Relaxed structures: YScAl2N4

In YScAl2N4, every Al atom was replaced by B, Ga or In. Each began in the structure of YScAl2N4, and the atoms and the lattice relaxed within its symmetry.

YScGa2N4 (P2/m), held on the lattice of YScAl2N4, relaxed in LDA (VASP):
{"group": "P2/m", "cell": {"a": 5.286, "b": 3.095, "c": 5.361, "beta": 109.68}, "sites": [["Ga", "1e", 0.5, 0.5, 0], ["Ga", "1g", 0.5, 0, 0.5], ["N", "2m", 0.2709, 0, 0.7666], ["N", "2n", 0.2657, 0.5, 0.2462], ["Sc", "1a", 0, 0, 0], ["Y", "1f", 0, 0.5, 0.5]]}
